TiWRu (I4mm)

TiWRu was built from TiVRu (I4mm) by replacing V by W.

Method
r2SCAN: meta-GGA DFT (our DFT code), gave the structure
HSE06: hybrid DFT (our DFT code), relaxed for itself

Computing times, on virtual CPUs of a shared AMD EPYC server
Method | k-points | One run
r2SCAN (our DFT code) | 12×12×12 | 46 s on 1 CPU
TM (VASP) | 12×12×12 | not given
rSCAN (VASP) | 12×12×12 | not given
HSE06 (our DFT code) | 10×10×10 | 47 s on 4 CPUs
HISS+SOC (our DFT code) | 10×10×10 | 1.8 min on 12 CPUs
One run is the wall time to compute the 3-atom cell from scratch, at fixed geometry with those k-points, plus any analysis of its bands, orbitals and charges, which differs between methods.

The plasma energy is the unscreened one, from the bands' slopes on the Fermi surface, which was sampled on a fine grid of its own, and not on the k-mesh. It is not the plasmon's energy, which is shifted by transitions between bands. Among metals that have been measured, Drude fits to optical data mostly come within 10% of such values for simple and noble metals. They are up to about 40% lower for transition metals and their compounds, and lower still for strongly correlated ones. The mean over directions is a root mean square. Spin-orbit coupling can matter with W: in tests on metals with 5d elements, it lowered the plasma energy by 5% typically and 17% at most. The resistivity is only the part that phonons cause in a perfect, ordered crystal, by the Boltzmann equation with harmonic phonons and no thermal expansion. In tests, half of 74 compounds measured 1.1 to 2 times r2SCAN's value, or 1.2 to 2.1 times PBEsol's, in part from their defects. A quarter measured more, carbides often several times as much, and a few about a third less than was computed. Spin-orbit coupling is left out, and can matter with W: in tests with Ta, W, Re, Ir and Pt, leaving it out put the resistivity 4 to 36% low. The mean over directions is the inverse of the mean conductivity, and is near a polycrystal's value. HSE06 tends to make a metal's bands too wide and its moments too large, so a GGA is often nearer to measurement.

Structure
The crystal is tetragonal (I4mm). Its primitive cell in POSCAR format:
TiWRu
1.0
-3.079 0 0
0 3.079 0
1.5395 -1.5395 -4.7452
Ti W Ru
1 1 1
Direct
0.9995 0.9995 0.999
0.6692 0.6692 0.3385
0.335 0.335 0.6699

Properties
Method | Formation energy (eV/atom) | Volume per atom (Å³) | Resistivity from phonons at 300 K (mean over directions), in μΩ cm | Drude plasma energy (mean over directions), in eV
r2SCAN | −0.265 | 15.00 | 20.04 | 5.12
HSE06 | −0.321 | 14.85 | n/a | n/a

It has no band gap in r2SCAN, and the states at the Fermi level are mainly W d, Ti d and Ru d. It has none in HSE06 or HISS+SOC either.

Stability
At 0 K, r2SCAN finds no imaginary vibration in a supercell of 375 atoms.